Monoclinic TaMoIr4Co2 from first principles

TaMoIr4Co2 was modelled from MoIr2Co (Ama2) by making a 2 + 2 superlattice of Mo and Ta (100) planes ({0001} on the underlying hexagonal axes).

Method
r2SCAN: meta-GGA DFT (VASP), gave the structure
PBEsol: plane-wave DFT (VASP), relaxed for itself
PET-OMat-S: machine-learned potential, relaxed for itself

Computing times, on virtual CPUs of a shared Intel Xeon server
Method | k-points | One run
r2SCAN (VASP) | 7×7×4 | not given
r2SCAN (GPAW) | 7×7×4 | 12 min on 8 CPUs
PBEsol (VASP) | 7×7×4 | not given
PET-OMat-S | n/a | under 1 s on 1 CPU
One run is the wall time to compute the 16-atom cell from scratch, at fixed geometry with those k-points, plus any analysis of its bands, orbitals and charges, which differs between methods.

The properties listed below are for a state with no moment on Co. The density of states is a broadened average over interpolated bands, and can be 20% or more from the value at the Fermi level itself.

Structure
The crystal is monoclinic (C2). Its primitive cell in fractional coordinates:
a, b, c = 5.396, 5.427, 8.668 Å; α, β, γ = 90°, 90°, 119.81°
Co 0.8353 0.1586 0.628
Co 0.8356 0.1547 0.1224
Co 0.6809 0.8453 0.8776
Co 0.6767 0.8414 0.372
Ta 0.8363 0.6701 0.6241
Ta 0.1662 0.3299 0.3759
Mo 0.8368 0.6718 0.1258
Mo 0.165 0.3282 0.8742
Ir 0.3536 0.6748 0.6275
Ir 0.3564 0.675 0.1226
Ir 0.6814 0.325 0.8774
Ir 0.6788 0.3252 0.3725
Ir 0.3435 0.1638 0.6273
Ir 0.3426 0.1634 0.1229
Ir 0.1792 0.8366 0.8771
Ir 0.1797 0.8362 0.3727

Properties
Property | r2SCAN | PBEsol | PET-OMat-S
Formation energy (eV/atom) | −0.345 | −0.398 | −0.394
Volume per atom (Å³) | 13.76 | 13.56 | 14.00
Bulk modulus (GPa) | n/a | n/a | 284
Density of states within 0.4 eV of E_F (states/eV per atom) | 0.65 | 0.67 | n/a

It has no band gap in r2SCAN, and the states at the Fermi level are mainly Co d and Ir d.

Stability
At 0 K, PET-OMat-S finds no imaginary vibration in a supercell of 64 atoms.